Relaxed structures: TaPbSe2

The amount of W in TaPbSe2 was varied, by putting it in place of one Ta atom in cells of 36 and 16 atoms. In each cell the atoms and the lattice relaxed.

TaPbSe2 (P-6m2), relaxed in r2SCAN (our DFT code):
{"group": "P-6m2", "cell": {"a": 3.467, "c": 9.409}, "sites": [["Pb", "1e", "2/3", "1/3", 0], ["Se", "2i", "2/3", "1/3", 0.3247], ["Ta", "1b", 0, 0, 0.5]]}

TaPbSe2 (P-6m2), relaxed in MS2 (VASP):
{"group": "P-6m2", "cell": {"a": 3.43, "c": 9.38}, "sites": [["Pb", "1e", "2/3", "1/3", 0], ["Se", "2i", "2/3", "1/3", 0.3235], ["Ta", "1b", 0, 0, 0.5]]}

W substituting for Ta in TaPbSe2 (P-6m2), 11.1% W, relaxed in r2SCAN (our DFT code):
{"group": "R3m", "cell": {"a": 10.375, "c": 28.275}, "sites": [["Pb", "9b", 0.1097, 0.2193, 0.3339], ["Pb", "9b", 0.1097, 0.2195, 0.9995], ["Pb", "9b", 0.1102, 0.2203, 0.6666], ["Se", "9b", 0.1095, 0.219, 0.1088], ["Se", "9b", 0.1095, 0.219, 0.2246], ["Se", "9b", 0.1109, 0.5555, 0.1085], ["Se", "9b", 0.1109, 0.5555, 0.4416], ["Se", "9b", 0.1109, 0.5555, 0.2248], ["Se", "9b", 0.111, 0.5555, 0.5584], ["Ta", "3a", 0, 0, 0.5], ["Ta", "3a", 0, 0, 0.8333], ["Ta", "18c", 0.0016, 0.3348, 0.8333], ["W", "3a", 0, 0, 0.1667]]}

W substituting for Ta in TaPbSe2 (P-6m2), 11.1% W, relaxed in PBEsol (our DFT code):
{"group": "R3m", "cell": {"a": 10.24, "c": 28.072}, "sites": [["Pb", "9b", 0.2208, 0.1104, 0.6661], ["Pb", "9b", 0.221, 0.1105, 0.0004], ["Pb", "9b", 0.2217, 0.1108, 0.3335], ["Se", "9b", 0.2189, 0.1094, 0.8919], ["Se", "9b", 0.219, 0.1095, 0.7747], ["Se", "9b", 0.2221, 0.4441, 0.1079], ["Se", "9b", 0.2221, 0.4441, 0.2255], ["Se", "9b", 0.2221, 0.1111, 0.1076], ["Se", "9b", 0.2222, 0.4444, 0.8925], ["Ta", "3a", 0, 0, 0.1667], ["Ta", "3a", 0, 0, 0.5], ["Ta", "18c", 0.0004, 0.3318, 0.8333], ["W", "3a", 0, 0, 0.8333]]}

W substituting for Ta in TaPbSe2 (P-6m2), 25% W, relaxed in r2SCAN (our DFT code):
{"group": "P-6m2", "cell": {"a": 6.886, "c": 9.434}, "sites": [["Pb", "1c", "1/3", "2/3", 0], ["Pb", "3j", 0.3311, 0.1656, 0], ["Se", "2h", "1/3", "2/3", 0.3244], ["Se", "6n", 0.3301, 0.165, 0.3266], ["Ta", "3k", 0.0003, 0.5001, 0.5], ["W", "1b", 0, 0, 0.5]]}

W substituting for Ta in TaPbSe2 (P-6m2), 25% W, relaxed in PBEsol (our DFT code):
{"group": "P-6m2", "cell": {"a": 6.797, "c": 9.365}, "sites": [["Pb", "1c", "1/3", "2/3", 0], ["Pb", "3j", 0.3311, 0.1656, 0], ["Se", "2h", "1/3", "2/3", 0.3218], ["Se", "6n", 0.33, 0.165, 0.3246], ["Ta", "3k", 0.0013, 0.5007, 0.5], ["W", "1b", 0, 0, 0.5]]}

W substituting for Ta in TaPbSe2 (P-6m2), 25% W, relaxed in MS2 (VASP):
{"group": "P-6m2", "cell": {"a": 6.814, "c": 9.4}, "sites": [["Pb", "1c", "1/3", "2/3", 0], ["Pb", "3j", 0.331, 0.1655, 0], ["Se", "2h", "1/3", "2/3", 0.3227], ["Se", "6n", 0.3295, 0.1648, 0.3257], ["Ta", "3k", 0.0012, 0.5006, 0.5], ["W", "1b", 0, 0, 0.5]]}
